Mg2TiPb (P4/mmm)

This crystal was modelled from Mg2TiIn (P4/mmm) by replacing In by Pb.

How was it computed?
The geometry is from r2SCAN (our DFT code, 500 eV cutoff) under symmetry constraints. Values from the hybrid HSE06 (our DFT code), PBEsol (our DFT code) and the hybrid HSEsol+SOC (our DFT code) follow a separate relaxation.

Computing times, on virtual CPUs of a shared AMD EPYC server
Method | k-points | One run
r2SCAN (our DFT code) | 9×9×9 | 24 s on 1 CPU
r2SCAN (VASP) | 9×9×9 | not given
PBEsol (our DFT code) | 9×9×9 | 21 s on 1 CPU
OFR2 (VASP) | 9×9×9 | not given
rSCAN (VASP) | 9×9×9 | not given
HSE06 (our DFT code) | 7×7×7 | 35 s on 2 CPUs
HSEsol+SOC (our DFT code) | 7×7×7 | 76 s on 8 CPUs
PBEsol+DMFT (w2dynamics) | 12×12×12 | not given
One run is the wall time to compute the 4-atom cell from scratch, at fixed geometry with those k-points, plus any analysis of its bands, orbitals and charges, which differs between methods. DMFT's k-points and times are for primitive cells, which can have fewer atoms, and one run covers its bands and all the iterations of its loop.

The Fermi velocity is from interpolated bands, which at times puts it 10 to 20% too low. HSE06 tends to make a metal's bands too wide and its moments too large, so a GGA is often nearer to measurement. HSEsol+SOC tends to make a metal's bands too wide and its moments too large, so a GGA is often nearer to measurement. HSEsol is HSE06's screened hybrid on PBEsol in place of PBE. The density of states is a broadened average over interpolated bands, and can be 20% or more from the value at the Fermi level itself.

Where are the atoms?
The crystal is tetragonal (P4/mmm). Its primitive cell in POSCAR format:
Mg2TiPb
1.0
4.2994 0 0
0 4.2994 0
0 0 4.4444
Mg Ti Pb
2 1 1
Direct
0 0.5 0.5
0.5 0 0.5
0 0 0
0.5 0.5 0

What is known of its stability?
At 0 K, r2SCAN finds no imaginary vibration at the zone centre.

What does the calculation predict?
Property | r2SCAN | HSE06 | PBEsol | HSEsol+SOC
Formation energy (eV/atom) | −0.036 | −0.007 | −0.017 | n/a
Volume per atom (Å³) | 20.54 | 20.42 | 20.22 | 19.81
Bulk modulus (GPa) | n/a | 67 | 66 | 72
Density of states at E_F (states/eV per atom) | 0.59 | 0.42 | 0.66 | 0.38
Shear modulus (GPa) | n/a | 44 | 44 | 48
Debye temperature from elasticity (K) | n/a | 324 | 320 | 336
Highest phonon at Γ (cm⁻¹) | 281 | 282 | 279 | 291
Mean Fermi velocity (10⁵ m/s) | 3.9 | 4.7 | 3.7 | 4.7

It has no band gap in r2SCAN, and the states at the Fermi level are mainly Ti d. It has none in HSE06 or HSEsol+SOC either. The machine-learned potential SevenNet-0 disagrees on the shear modulus, giving 18 GPa. Dynamical mean-field theory (PBEsol+DMFT in w2dynamics; U = 3.7 eV and J = 0.57 eV on Ti d) describes the paramagnet at 600 K. Such results depend on U and J. The paramagnet is a metal whose quasiparticles are damped, so its mass enhancement is rough. It has a mass enhancement of 1.8 and unscreened d moments of up to 0.9 μB.